Relaxed structures: Fe2Co2Ni

Films of Fe2Co2Ni with (100) faces were cut to different thicknesses. Each has the bulk's composition, and bare surfaces. The in-plane lattice was held at the bulk's, and all atoms relaxed.

Fe2Co2Ni (I4mm), spin-polarized, relaxed in PBEsol:
{"group": "I4mm", "cell": {"a": 2.457, "c": 17.72}, "sites": [["Co", "2a", 0, 0, 0.6002], ["Co", "2a", 0, 0, 0.8015], ["Fe", "2a", 0, 0, 0.0005], ["Fe", "2a", 0, 0, 0.199], ["Ni", "2a", 0, 0, 0.3989]]}

The (100) surface of Fe2Co2Ni (I4mm), 3.7 Å film, spin-polarized, relaxed in PBEsol:
15
Lattice="17.724 0 0 0 2.457 0 0 0 15.4571" pbc="T T F"
Ni 15.914 1.229 6.54
Co 1.686 1.229 6.636
Co 5.32 1.229 6.63
Fe 8.932 1.229 6.597
Fe 12.458 1.229 6.593
Fe 3.533 0 7.729
Ni 7.11 0 7.729
Co 10.679 0 7.729
Co 14.247 0 7.729
Fe 17.602 0 7.729
Co 1.686 1.229 8.821
Co 5.32 1.229 8.827
Fe 8.932 1.229 8.86
Fe 12.458 1.229 8.864
Ni 15.914 1.229 8.917

The (100) surface of Fe2Co2Ni (I4mm), 3.7 Å film, spin-polarized, relaxed in r2SCAN:
15
Lattice="18.498 0 0 0 2.4613 0 0 0 15.4571" pbc="T T F"
Co 5.624 1.231 6.649
Fe 9.315 1.231 6.594
Fe 12.961 1.231 6.592
Ni 16.561 1.231 6.561
Co 1.776 1.231 6.661
Fe 3.744 0 7.729
Ni 7.466 0 7.729
Co 11.126 0 7.729
Co 14.849 0 7.729
Fe 18.326 0 7.729
Co 1.776 1.231 8.796
Co 5.624 1.231 8.808
Fe 9.315 1.231 8.863
Fe 12.961 1.231 8.865
Ni 16.561 1.231 8.896

The (100) surface of Fe2Co2Ni (I4mm), 4.9 Å film, spin-polarized, relaxed in PBEsol:
20
Lattice="17.724 0 0 0 2.457 0 0 0 16.6856" pbc="T T F"
Co 5.348 1.229 6.397
Co 1.592 1.229 6.547
Fe 9.069 1.229 6.59
Ni 15.785 1.229 6.71
Fe 12.511 1.229 6.837
Fe 3.523 0 7.375
Ni 7.152 0 7.405
Fe 17.575 0 7.721
Co 10.7 0 7.843
Co 14.227 0 8
Co 5.365 1.229 8.686
Co 1.838 1.229 8.843
Fe 8.713 1.229 8.964
Fe 12.385 1.229 9.311
Ni 16.014 1.229 9.28
Fe 3.649 0 9.849
Ni 6.923 0 9.975
Fe 0.207 0 10.095
Co 10.454 0 10.138
Co 14.21 0 10.288

The (100) surface of Fe2Co2Ni (I4mm), 4.9 Å film, spin-polarized, relaxed in r2SCAN:
20
Lattice="18.498 0 0 0 2.4613 0 0 0 16.6856" pbc="T T F"
Co 1.766 1.231 6.436
Ni 16.447 1.231 6.538
Co 5.731 1.231 6.559
Fe 9.41 1.231 6.816
Fe 12.887 1.231 6.911
Fe 3.757 0 7.376
Fe 18.323 0 7.47
Ni 7.474 0 7.695
Co 14.859 0 7.846
Co 11.086 0 8.019
Co 1.837 1.231 8.667
Co 5.61 1.231 8.84
Ni 16.723 1.231 8.99
Fe 9.074 1.231 9.216
Fe 13.006 1.231 9.309
Fe 3.638 0 9.775
Fe 0.161 0 9.87
Ni 7.198 0 10.148
Co 14.98 0 10.127
Co 11.015 0 10.249

The (100) surface of Fe2Co2Ni (I4mm), 6.1 Å film, spin-polarized, relaxed in PBEsol:
25
Lattice="17.724 0 0 0 2.457 0 0 0 17.9141" pbc="T T F"
Co 1.768 1.229 6.506
Fe 8.884 1.229 6.587
Fe 12.432 1.229 6.604
Ni 15.959 1.229 6.582
Co 5.251 1.229 6.657
Fe 0.027 0 7.623
Fe 3.466 0 7.682
Ni 7.073 0 7.672
Co 10.639 0 7.698
Co 14.249 0 7.715
Co 1.723 1.229 8.957
Co 5.323 1.229 8.957
Fe 8.854 1.229 8.957
Fe 12.415 1.229 8.957
Ni 16.018 1.229 8.957
Fe 3.466 0 10.232
Ni 7.073 0 10.242
Co 10.639 0 10.216
Co 14.249 0 10.199
Fe 0.027 0 10.291
Co 5.251 1.229 11.258
Fe 8.884 1.229 11.327
Fe 12.432 1.229 11.31
Ni 15.959 1.229 11.332
Co 1.768 1.229 11.408

The (100) surface of Fe2Co2Ni (I4mm), 6.1 Å film, spin-polarized, relaxed in r2SCAN:
25
Lattice="18.498 0 0 0 2.4613 0 0 0 17.9141" pbc="T T F"
Co 5.611 1.231 6.647
Fe 9.283 1.231 6.589
Fe 12.943 1.231 6.599
Ni 16.562 1.231 6.574
Co 1.833 1.231 6.694
Fe 18.36 0 7.644
Fe 3.762 0 7.682
Ni 7.435 0 7.677
Co 11.096 0 7.686
Co 14.838 0 7.719
Co 1.813 1.231 8.957
Co 5.669 1.231 8.957
Fe 9.242 1.231 8.957
Fe 12.939 1.231 8.957
Ni 16.614 1.231 8.957
Fe 3.762 0 10.232
Ni 7.435 0 10.237
Co 11.096 0 10.228
Co 14.838 0 10.195
Fe 18.36 0 10.27
Co 1.833 1.231 11.22
Co 5.611 1.231 11.267
Fe 9.283 1.231 11.325
Fe 12.943 1.231 11.316
Ni 16.562 1.231 11.34

The (100) surface of Fe2Co2Ni (I4mm), 7.4 Å film, spin-polarized, relaxed in PBEsol:
30
Lattice="17.724 0 0 0 2.457 0 0 0 19.1426" pbc="T T F"
Co 1.697 1.229 6.572
Co 5.303 1.229 6.628
Fe 8.904 1.229 6.593
Fe 12.465 1.229 6.634
Ni 15.939 1.229 6.607
Fe 3.495 0 7.635
Ni 7.088 0 7.669
Co 10.669 0 7.68
Co 14.24 0 7.734
Fe 17.688 0 7.711
Co 1.767 1.229 8.945
Co 5.32 1.229 8.919
Fe 8.888 1.229 8.941
Fe 12.39 1.229 9.013
Ni 15.939 1.229 9.01
Fe 3.528 0 10.13
Ni 7.077 0 10.132
Fe 0.026 0 10.201
Co 10.629 0 10.197
Co 14.182 0 10.223
Co 5.378 1.229 11.409
Fe 8.826 1.229 11.431
Co 1.806 1.229 11.463
Fe 12.357 1.229 11.508
Ni 15.95 1.229 11.474
Fe 0.042 0 12.55
Fe 3.603 0 12.509
Ni 7.077 0 12.535
Co 14.165 0 12.515
Co 10.559 0 12.57

The (100) surface of Fe2Co2Ni (I4mm), 7.4 Å film, spin-polarized, relaxed in r2SCAN:
30
Lattice="18.498 0 0 0 2.4613 0 0 0 19.1426" pbc="T T F"
Co 1.792 1.231 6.646
Co 5.622 1.231 6.589
Fe 9.331 1.231 6.639
Ni 16.521 1.231 6.596
Fe 12.944 1.231 6.722
Fe 3.752 0 7.569
Fe 18.346 0 7.642
Ni 7.436 0 7.654
Co 11.108 0 7.768
Co 14.839 0 7.789
Co 1.831 1.231 8.897
Co 5.655 1.231 8.872
Fe 9.219 1.231 8.995
Ni 16.615 1.231 8.987
Fe 12.972 1.231 9.09
Fe 3.723 0 10.053
Fe 18.468 0 10.147
Ni 7.366 0 10.155
Co 11.08 0 10.246
Co 14.904 0 10.27
Co 1.859 1.231 11.375
Co 5.59 1.231 11.353
Fe 9.097 1.231 11.5
Ni 16.685 1.231 11.488
Fe 13.001 1.231 11.573
Fe 3.695 0 12.421
Fe 0.082 0 12.503
Ni 7.272 0 12.546
Co 11.041 0 12.496
Co 14.871 0 12.553
